Computed properties of HfNbC2 (P4/mmm)

HfNbC2 was modelled from TaNbC2 (P4/mmm; itself made from TaC by substitution) by replacing Ta by Zr, then replacing Zr by Hf.

Method
The geometry is from PBE (VASP, 520 eV cutoff) under symmetry constraints. Values from the machine-learned potential PET-OMAD-S and PBEsol (GPAW) follow a separate relaxation.

Computing times, on virtual CPUs of a shared server
Method | k-points | One run
PBE (VASP) | 11×11×8 | not given
PBEsol (GPAW) | 11×11×8 | 54 s on 2 CPUs
revTPSS (VASP) | 11×11×8 | not given
PET-OMAD-S | n/a | under 1 s on 1 CPU
One run is the wall time to compute the 4-atom cell from scratch, at fixed geometry with those k-points, plus any analysis of its bands, orbitals and charges, which differs between methods.

The density of states is a broadened average over interpolated bands, and can be 20% or more from the value at the Fermi level itself. The formation energy's elemental references include diamond-cubic C. The Fermi velocity is from interpolated bands, which at times puts it 10 to 20% too low.

Structure
The crystal is tetragonal (P4/mmm). Its primitive cell in JSON:
{"lattice_angstrom": [[3.2297, 0.0, 0.0], [0.0, 3.2297, 0.0], [0.0, 0.0, 4.5447]], "species": ["C", "C", "Nb", "Hf"], "fractional": [[0.0, 0.0, 0.5], [0.5, 0.5, 0.0], [0.0, 0.0, 0.0], [0.5, 0.5, 0.5]]}

Properties
Property | Method and value
Formation energy (eV/atom) | PBE gives −0.816, PET-OMAD-S gives −0.848, PBEsol gives −0.820
Volume per atom (Å³) | PBE gives 11.85, PET-OMAD-S gives 11.57, PBEsol gives 11.60
Bulk modulus (GPa) | PBE gives 270, PET-OMAD-S gives 254, PBEsol gives 287
Density of states at E_F (states/eV per atom) | PBE gives 0.30, PBEsol gives 0.30
Shear modulus (GPa) | PBE gives 202, PET-OMAD-S gives 160, PBEsol gives 211
Debye temperature from elasticity (K) | PBE gives 637, PET-OMAD-S gives 567, PBEsol gives 649
Highest phonon at Γ (cm⁻¹) | PBE gives 619, PET-OMAD-S gives 605
Mean Fermi velocity (10⁵ m/s) | PBE gives 6.9, PBEsol gives 7.0

It has no band gap in PBE, and the states at the Fermi level are mainly Nb d and Hf d.

Stability
At 0 K, PBE finds no imaginary vibration at the zone centre.